Tetragonal Sn2HfNbO6 from first principles

This crystal was built from Pb2HfTiO6 (P4/mmm; itself made from PbTiO3 by substitution) by replacing Pb by Sn, then replacing Ti by Zr, then replacing Zr by Nb.

How was it computed?
The geometry is from PBEsol (VASP, 520 eV cutoff) under symmetry constraints. Values from the machine-learned potential MACE-MPA-0 follow a separate relaxation.

Computing times, on virtual CPUs of a shared server
Method | k-points | One run
PBEsol (VASP) | 7×7×4 | 2.2 min on 1 CPU
revTPSS (VASP) | 7×7×4 | 95 s on 4 CPUs
MACE-MPA-0 | n/a | under 1 s on 1 CPU
One run is the wall time to compute the 10-atom cell from scratch, at fixed geometry with those k-points, plus any analysis of its bands, orbitals and charges, which differs between methods.

A machine-learned potential finds that this structure, once disturbed, distorts and gains at least 72 meV per atom. The density of states is a broadened average over interpolated bands, and can be 20% or more from the value at the Fermi level itself.

What does the calculation predict?
Property | PBEsol | MACE-MPA-0
Formation energy (eV/atom) | −2.259 | −2.267
Volume per atom (Å³) | 13.39 | 14.03
Density of states at E_F (states/eV per atom) | 0.34 | n/a
Highest phonon at Γ (cm⁻¹) | 706 | 627

It has no band gap in PBEsol, and the states at the Fermi level are mainly Nb d and Sn p.

What is known of its stability?
At 0 K, PBEsol finds it unstable, with imaginary vibration at the zone centre (down to 132i cm⁻¹).

Where are the atoms?
The crystal is tetragonal (P4/mmm). Its primitive cell in JSON:
{"lattice_angstrom": [[4.0633, 0.0, 0.0], [0.0, 4.0633, 0.0], [0.0, 0.0, 8.1098]], "species": ["O", "O", "O", "O", "O", "O", "Nb", "Hf", "Sn", "Sn"], "fractional": [[0.0, 0.5, 0.0], [0.5, 0.0, 0.0], [0.5, 0.5, 0.7554], [0.0, 0.5, 0.5], [0.5, 0.0, 0.5], [0.5, 0.5, 0.2446], [0.5, 0.5, 0.0], [0.5, 0.5, 0.5], [0.0, 0.0, 0.7479], [0.0, 0.0, 0.2521]]}